Relaxed structures: AgCu8Se6

In AgCu8Se6, one Se atom in 12 was replaced by S, Te or I. All runs used one cell of 30 atoms, in which the atoms and the lattice relaxed.

AgCu8Se6 (R-3), relaxed in r2SCAN:
{"group": "R-3", "cell": {"a": 6.806, "c": 20.819}, "sites": [["Ag", "3a", 0, 0, 0], ["Cu", "6c", 0, 0, 0.4357], ["Cu", "18f", 0.0157, 0.2832, 0.138], ["Se", "18f", 0.0064, 0.6809, 0.7452]]}

AgCu8Se6 (R-3), relaxed in PBEsol:
{"group": "R-3", "cell": {"a": 6.597, "c": 20.452}, "sites": [["Ag", "3a", 0, 0, 0], ["Cu", "6c", 0, 0, 0.4351], ["Cu", "18f", 0.0283, 0.2574, 0.1413], ["Se", "18f", 0.0034, 0.6945, 0.741]]}

AgCu8Se6 (R-3), relaxed in HSE06:
{"group": "R-3", "cell": {"a": 6.874, "c": 20.794}, "sites": [["Ag", "3a", 0, 0, 0], ["Cu", "6c", 0, 0, 0.427], ["Cu", "18f", 0.015, 0.7288, 0.1368], ["Se", "18f", 0.0062, 0.3261, 0.7459]]}

S substituting for Se in AgCu8Se6 (R-3), 1 in 12, relaxed in r2SCAN (doubtful: the cells may differ in a second way, such as a distortion that only some of them made, so their differences needn't come from the stated change):
30
Lattice="-6.8125 0.094 0.0862 3.4868 -5.9507 -0.048 3.255 -2.0028 13.8101" pbc="T T T"
Se 2.286 -4.1 1.503
Se -1.044 -5.689 1.63
Se -1.215 -1.945 1.749
Cu -3.636 -1.906 2.155
Cu 1.318 -5.938 2.82
Cu -2.439 -4.055 2.847
Cu 0.843 -1.271 2.839
Cu 1.968 -3.699 3.878
Cu -0.799 -2.524 4.089
Cu -0.908 -5.585 4.194
Cu -3.184 -1.805 4.765
Se 1.233 -1.821 5.205
Se 1.276 -5.653 5.264
Se -2.263 -3.92 5.359
Ag -0.056 -3.915 6.926
Se 2.161 -3.948 8.47
Se -1.31 -6.039 8.646
Se -1.367 -2.191 8.617
Cu 3.114 -6.04 9.123
Cu 0.82 -2.281 9.647
Cu 0.716 -5.329 9.772
Cu -1.968 -4.184 10.013
Cu -0.897 -6.631 11.006
Cu 2.38 -3.786 10.958
Cu -1.361 -1.939 11.095
Cu 3.621 -5.906 11.767
Se 1.157 -5.91 12.094
S -2.456 -3.729 12.19
Se 0.952 -2.17 12.214
Ag -3.524 -1.961 13.864

S substituting for Se in AgCu8Se6 (R-3), 1 in 12, relaxed in PBEsol (doubtful: the cells may differ in a second way, such as a distortion that only some of them made, so their differences needn't come from the stated change):
30
Lattice="-6.6192 0.0789 0.0431 3.377 -5.7499 -0.054 3.2441 -1.8652 13.5312" pbc="T T T"
Se 2.062 -3.901 1.426
Se -1.004 -5.487 1.458
Se -1.094 -2.015 1.533
Cu -3.416 -1.833 2.059
Cu -2.577 -4.13 2.823
Cu 0.863 -1.239 2.801
Cu 1.687 -5.897 2.872
Cu 1.674 -3.603 3.801
Cu -0.675 -5.297 3.919
Cu -0.858 -2.518 3.924
Cu -3.196 -1.843 4.696
Se 1.103 -1.726 5.19
Se 1.327 -5.606 5.252
Se -2.233 -3.927 5.279
Ag -0.01 -3.76 6.769
Se 2.235 -3.632 8.225
Se -1.109 -5.806 8.341
Se -1.352 -1.94 8.312
Cu 3.195 -5.707 8.849
Cu 0.7 -2.255 9.549
Cu 0.86 -5.039 9.595
Cu -1.652 -3.967 9.786
Cu -0.826 -6.351 10.725
Cu 2.556 -3.4 10.69
Cu -1.562 -1.66 10.74
Cu 3.477 -5.619 11.5
Se 1.106 -5.496 11.974
S -2.181 -3.569 11.975
Se 0.931 -2.032 12.023
Ag 3.241 -1.886 13.486

S substituting for Se in AgCu8Se6 (R-3), 1 in 12, relaxed in HSE06 (doubtful: the cells may differ in a second way, such as a distortion that only some of them made, so their differences needn't come from the stated change):
30
Lattice="-6.8569 0.1026 0.1146 3.5164 -6.0673 0.0216 3.2191 -2.2416 13.904" pbc="T T T"
Se 2.318 -4.236 1.586
Se -1.064 -5.858 1.741
Se -1.257 -2.004 1.818
Cu -3.683 -1.977 2.112
Cu 1.321 -6.077 2.909
Cu -2.432 -4.155 2.897
Cu 0.815 -1.302 2.862
Cu 2.023 -3.823 3.974
Cu -0.796 -2.605 4.143
Cu -0.92 -5.738 4.305
Cu -3.188 -1.849 4.974
Se 1.258 -1.886 5.21
Se 1.257 -5.757 5.369
Se -2.256 -4.003 5.417
Ag -0.085 -4.093 7.017
Se 2.085 -4.206 8.605
Se -1.394 -2.432 8.693
Se -1.383 -6.316 8.842
Cu 3.068 -6.337 9.092
Cu 0.776 -2.47 9.748
Cu 0.666 -5.612 9.905
Cu -2.092 -4.394 10.106
Cu 2.318 -4.043 11.097
Cu -0.894 -6.966 11.18
Cu -1.437 -2.143 11.182
Cu 3.655 -6.176 12.017
Se 1.165 -6.194 12.214
S -2.546 -3.946 12.308
Se 0.916 -2.342 12.292
Ag -3.61 -2.192 13.986

Te substituting for Se in AgCu8Se6 (R-3), 1 in 12, relaxed in r2SCAN (doubtful: the cells may differ in a second way, such as a distortion that only some of them made, so their differences needn't come from the stated change):
30
Lattice="-6.8602 0.0596 0.1097 3.4816 -5.9399 -0.1187 3.2205 -1.8477 13.9729" pbc="T T T"
Ag -3.343 -5.861 0.065
Se -1.118 -5.794 1.64
Se 2.213 -4.14 1.607
Se -1.273 -2.033 1.781
Cu -3.687 -1.985 2.3
Cu -2.468 -4.132 2.822
Cu 1.406 -6.079 2.941
Cu 0.781 -1.349 2.882
Cu 2.127 -3.859 4.042
Cu -0.871 -2.598 4.139
Cu -0.958 -5.703 4.152
Cu -3.23 -1.896 4.9
Se 1.2 -1.935 5.221
Se 1.178 -5.738 5.339
Se -2.331 -4.057 5.359
Ag -0.058 -3.898 6.965
Se 2.18 -3.645 8.629
Se -1.264 -1.997 8.572
Se -1.353 -5.805 8.708
Cu 3.085 -5.823 9.052
Cu 0.743 -5.196 9.765
Cu -2.303 -3.838 9.837
Cu 0.826 -1.982 9.893
Cu -1.772 -1.6 10.869
Cu -1.09 -6.044 11.134
Cu 2.298 -3.7 11.156
Cu 3.406 -5.9 11.677
Se 1.076 -5.73 12.198
Se 1.133 -1.936 12.367
Te -2.204 -3.683 12.457

Te substituting for Se in AgCu8Se6 (R-3), 1 in 12, relaxed in PBEsol (doubtful: the cells may differ in a second way, such as a distortion that only some of them made, so their differences needn't come from the stated change):
30
Lattice="-6.6323 0.0652 0.0467 3.3719 -5.7618 -0.0732 3.2398 -1.8238 13.7392" pbc="T T T"
Ag -3.241 -5.654 0.073
Se -0.984 -5.529 1.539
Se 2.054 -3.929 1.51
Se -1.107 -2.055 1.653
Cu -3.439 -1.872 2.18
Cu -2.545 -4.151 2.869
Cu 0.857 -1.23 2.902
Cu 1.682 -5.94 2.962
Cu 1.745 -3.622 3.897
Cu -0.672 -5.329 4.002
Cu -0.83 -2.556 4.031
Cu -3.167 -1.849 4.804
Se 1.328 -5.615 5.34
Se -2.252 -3.967 5.34
Se 1.132 -1.749 5.275
Ag -0.001 -3.773 6.837
Se -1.32 -1.909 8.323
Se -1.17 -5.772 8.422
Se 2.221 -3.523 8.386
Cu 3.117 -5.659 8.887
Cu 0.772 -4.934 9.643
Cu -1.838 -3.871 9.748
Cu 0.635 -2.152 9.759
Cu -1.788 -1.568 10.656
Cu -0.898 -6.235 10.797
Cu 2.492 -3.444 10.857
Cu 3.405 -5.746 11.486
Se 1.105 -5.501 12.047
Se 1.1 -1.995 12.244
Te -1.953 -3.616 12.341

Te substituting for Se in AgCu8Se6 (R-3), 1 in 12, relaxed in HSE06 (doubtful: the cells may differ in a second way, such as a distortion that only some of them made, so their differences needn't come from the stated change):
30
Lattice="-6.8778 0.0461 0.1577 3.4798 -6.0418 -0.0542 3.1263 -2.0865 14.0311" pbc="T T T"
Ag -3.381 -5.962 0.171
Se 2.182 -4.297 1.659
Se -1.195 -5.988 1.764
Se -1.339 -2.142 1.854
Cu -3.75 -2.102 2.23
Cu -2.514 -4.263 2.897
Cu 0.729 -1.419 2.913
Cu 1.36 -6.236 3.019
Cu 2.089 -3.985 4.105
Cu -0.889 -2.73 4.199
Cu -1.023 -5.877 4.289
Cu -3.26 -1.985 5.089
Se 1.192 -2.02 5.24
Se 1.125 -5.874 5.421
Se -2.364 -4.164 5.439
Ag -0.117 -4.063 7.053
Se 2.106 -3.903 8.71
Se -1.358 -2.209 8.656
Se -1.462 -6.074 8.86
Cu 3.002 -6.09 9.03
Cu 0.64 -5.394 9.89
Cu 0.757 -2.192 9.894
Cu -2.357 -4.073 9.961
Cu -1.778 -1.791 10.982
Cu -1.123 -6.47 11.237
Cu 2.233 -3.89 11.248
Cu 3.385 -6.094 11.943
Se 1.025 -5.959 12.289
Se 1.042 -2.105 12.423
Te -2.296 -3.836 12.589

I substituting for Se in AgCu8Se6 (R-3), 1 in 12, relaxed in r2SCAN (doubtful: the cells may differ in a second way, such as a distortion that only some of them made, so their differences needn't come from the stated change):
30
Lattice="-6.8672 0.0971 0.0902 3.5176 -6.0214 -0.2048 3.2735 -1.6574 14.0053" pbc="T T T"
Ag -3.35 -5.733 0.041
Se -1.119 -5.674 1.559
Se 2.209 -3.993 1.63
Se -1.295 -1.854 1.777
Cu -3.703 -1.797 2.318
Cu -2.47 -4.011 2.769
Cu 1.456 -6.006 2.907
Cu 0.751 -1.198 2.873
Cu -0.954 -5.656 4.063
Cu 2.159 -3.794 4.065
Cu -0.866 -2.5 4.106
Cu -3.224 -1.784 4.91
Se 1.197 -1.853 5.21
Se 1.153 -5.691 5.293
Se -2.323 -3.975 5.296
Ag -0.062 -3.84 6.921
Se -1.182 -1.844 8.518
Se 2.197 -3.555 8.617
Se -1.3 -5.717 8.715
Cu 3.134 -5.74 9.018
Cu -2.315 -3.672 9.603
Cu 0.772 -5.107 9.746
Cu 0.825 -1.857 9.906
Cu -1.732 -1.431 10.776
Cu -0.728 -6.531 10.983
Cu 2.34 -3.636 11.075
Cu 3.599 -6.042 11.598
Se 1.248 -5.723 12.136
I -2.12 -3.681 12.398
Se 1.249 -1.961 12.473

I substituting for Se in AgCu8Se6 (R-3), 1 in 12, relaxed in PBEsol (doubtful: the cells may differ in a second way, such as a distortion that only some of them made, so their differences needn't come from the stated change):
30
Lattice="-6.6872 0.1114 0.0911 3.44 -5.8466 -0.2263 3.1872 -1.5581 13.7283" pbc="T T T"
Ag -3.244 -5.543 0.035
Se -1.019 -5.373 1.458
Se 2.084 -3.804 1.507
Se -1.204 -1.824 1.69
Cu -3.548 -1.654 2.249
Cu -2.52 -3.942 2.81
Cu 1.655 -5.837 2.906
Cu 0.784 -1.062 2.868
Cu -0.743 -5.297 3.939
Cu 1.812 -3.502 3.87
Cu -0.809 -2.442 4.038
Cu -3.151 -1.699 4.838
Se 1.166 -1.635 5.235
Se 1.286 -5.497 5.265
Se -2.269 -3.854 5.286
Ag -0.022 -3.673 6.789
Se 2.23 -3.405 8.336
Se -1.338 -1.816 8.28
Se -1.291 -5.662 8.362
Cu 3.019 -5.59 8.75
Cu 0.647 -4.769 9.481
Cu -2.018 -3.742 9.637
Cu 0.656 -1.953 9.67
Cu -0.761 -6.355 10.636
Cu -1.761 -1.4 10.563
Cu 2.373 -3.429 10.788
Cu 3.523 -5.803 11.28
Se 1.182 -5.488 11.841
I -2.014 -3.535 12.286
Se 1.18 -1.905 12.271

I substituting for Se in AgCu8Se6 (R-3), 1 in 12, relaxed in HSE06 (doubtful: the cells may differ in a second way, such as a distortion that only some of them made, so their differences needn't come from the stated change):
30
Lattice="-6.9487 0.1434 0.1408 3.5987 -6.159 -0.2555 3.221 -1.6534 14.048" pbc="T T T"
Ag -3.372 -5.814 0.034
Se -1.171 -5.712 1.59
Se 2.308 -4.031 1.6
Se -1.351 -1.781 1.852
Cu -3.789 -1.726 2.237
Cu -2.494 -4.006 2.823
Cu 1.457 -6.035 2.87
Cu 0.717 -1.149 2.9
Cu 2.144 -3.798 4.017
Cu -0.956 -5.708 4.088
Cu -0.81 -2.538 4.142
Cu -3.232 -1.769 5.048
Se 1.256 -1.866 5.203
Se 1.154 -5.747 5.263
Se -2.309 -3.972 5.307
Ag -0.066 -3.9 6.942
Se -1.221 -1.883 8.589
Se 2.158 -3.666 8.653
Se -1.376 -5.831 8.763
Cu 3.107 -5.866 8.898
Cu -2.367 -3.751 9.603
Cu 0.706 -5.186 9.77
Cu 0.797 -1.873 9.941
Cu -1.8 -1.473 10.851
Cu -0.781 -6.598 11.038
Cu 2.309 -3.724 11.107
Cu 3.577 -6.206 11.753
Se 1.212 -5.862 12.129
I -2.246 -3.745 12.426
Se 1.216 -1.998 12.478
